Triclinic AgAuN4Te2 from first principles

AgAuN4Te2 was derived from AuN2Te (P-1) by replacing 50% of the Au by Ag in an ordered pattern.

We optimised the atoms and lattice with plane-wave r2SCAN+D3(BJ) in our DFT code, keeping the symmetry. For comparison we relaxed it with the hybrid HSE06+D3(BJ) (our DFT code).

Computing times, on virtual CPUs of a shared AMD EPYC server
Method | k-points | One run
r2SCAN+D3(BJ) (our DFT code) | 6×4×3 | 61 s on 1 CPU
r2SCAN+D3(BJ) (VASP) | 6×4×3 | not given
r2SCAN+rVV10 (VASP) | 6×4×3 | not given
DSH+SOC (our DFT code) | 4×2×2 | 3.5 min on 2 CPUs
HSE06+D3(BJ) (our DFT code) | 4×3×2 | 52 s on 1 CPU
HSE06+D3(BJ) (VASP) | 4×3×2 | not given
One run is the wall time to compute the 8-atom cell from scratch, at fixed geometry with those k-points, plus any analysis of its bands, orbitals and charges, which differs between methods. One run of DSH+SOC (our DFT code) leaves out the run for its permittivity. Semilocal runs correct the energies, forces and stresses of HSE06+D3(BJ) (our DFT code) and HSE06+D3(BJ) (VASP) for a coarse k-mesh, and a single run's time leaves them out.

Spin-orbit coupling is left out of the properties listed below, though the crystal holds Te. HSE06+D3(BJ) (our DFT code): In tests on layered crystals, this functional made a layer's own lattice about 1% too small, and put the layers about 3% too close. The HSE06+D3(BJ) k-mesh is coarse, which can put its gap about 0.05 eV off.

The crystal is triclinic (P-1). Its primitive cell in POSCAR format:
AgAuN4Te2
1.0
4.0276 -0.1296 -0.1872
-0.184 6.3027 0.1332
0.0665 1.223 8.289
N Te Ag Au
4 2 1 1
Direct
0.8837 0.3101 0.4076
0.1163 0.6899 0.5924
0.0816 0.2166 0.374
0.9184 0.7834 0.626
0.4964 0.7972 0.1754
0.5036 0.2028 0.8246
0 0 0
0.5 0.5 0

At 0 K, r2SCAN+D3(BJ) finds no imaginary vibration at the zone centre. In r2SCAN+D3(BJ) it is unstable against its elements.

Property | Method and value
Band gap (eV) | r2SCAN+D3(BJ) gives 0.52, HSE06+D3(BJ) gives 0.77
Formation energy (eV/atom) | r2SCAN+D3(BJ) gives 0.054, HSE06+D3(BJ) gives 0.128
Volume per atom (Å³) | r2SCAN+D3(BJ) gives 26.21, HSE06+D3(BJ) gives 25.68
Bulk modulus (GPa) | HSE06+D3(BJ) gives 9

In r2SCAN+D3(BJ) the gap is indirect; the valence edge is mainly Te p; the conduction edge is mainly Te p. BEEF-vdW in the program VASP disagrees on the volume per atom, giving 30.36 Å³. LDA in the program VASP disagrees on the volume per atom, giving 23.65 Å³. Local-orbital LDA in the program SIESTA has no result, as its cell changes shape by over a third as it relaxes. Local-orbital optB88-vdW in the program CP2K has no result, as its relaxation didn't settle in 14 steps.